Relaxed structures: AuCl

Biaxial strain was applied to AuCl in the (001) plane. Positive strain is tensile. The atoms and the rest of the lattice relaxed, so that the only stress is the imposed one.

AuCl (I41/amd), -1.5% biaxial strain in the (001) plane, relaxed in r2SCAN (VASP) (doubtful):
{"group": "I4_1/amd", "origin": 2, "cell": {"a": 6.805, "c": 8.734}, "sites": [["Au", "8d", 0, 0, 0.5], ["Cl", "8e", 0, 0.25, 0.0715]]}

AuCl (I41/amd), -1.5% biaxial strain in the (001) plane, relaxed in PBEsol (VASP):
{"group": "I4_1/amd", "origin": 2, "cell": {"a": 6.733, "c": 8.531}, "sites": [["Au", "8d", 0, 0, 0.5], ["Cl", "8e", 0, 0.25, 0.0681]]}

AuCl (I41/amd), +1.5% biaxial strain in the (001) plane, relaxed in r2SCAN (VASP) (doubtful):
{"group": "I4_1/amd", "origin": 2, "cell": {"a": 7.013, "c": 8.523}, "sites": [["Au", "8d", 0, 0, 0.5], ["Cl", "8e", 0, 0.25, 0.0742]]}

AuCl (I41/amd), +1.5% biaxial strain in the (001) plane, relaxed in PBEsol (VASP):
{"group": "I4_1/amd", "origin": 2, "cell": {"a": 6.938, "c": 8.341}, "sites": [["Au", "8d", 0, 0, 0.5], ["Cl", "8e", 0, 0.25, 0.0712]]}

AuCl (I41/amd), +3% biaxial strain in the (001) plane, relaxed in r2SCAN (VASP) (doubtful):
{"group": "I4_1/amd", "origin": 2, "cell": {"a": 7.116, "c": 8.432}, "sites": [["Au", "8d", 0, 0, 0.5], ["Cl", "8e", 0, 0.25, 0.076]]}

AuCl (I41/amd), +3% biaxial strain in the (001) plane, relaxed in PBEsol (VASP):
{"group": "I4_1/amd", "origin": 2, "cell": {"a": 7.041, "c": 8.255}, "sites": [["Au", "8d", 0, 0, 0.5], ["Cl", "8e", 0, 0.25, 0.0731]]}

AuCl (I41/amd), +3% biaxial strain in the (001) plane, other dimensions held, relaxed in r2SCAN (VASP) (doubtful):
{"group": "I4_1/amd", "origin": 2, "cell": {"a": 7.116, "c": 8.625}, "sites": [["Au", "8d", 0, 0, 0.5], ["Cl", "8e", 0, 0.25, 0.0796]]}

AuCl (I41/amd), +3% biaxial strain in the (001) plane, other dimensions held, relaxed in PBEsol (VASP):
{"group": "I4_1/amd", "origin": 2, "cell": {"a": 7.041, "c": 8.432}, "sites": [["Au", "8d", 0, 0, 0.5], ["Cl", "8e", 0, 0.25, 0.0766]]}
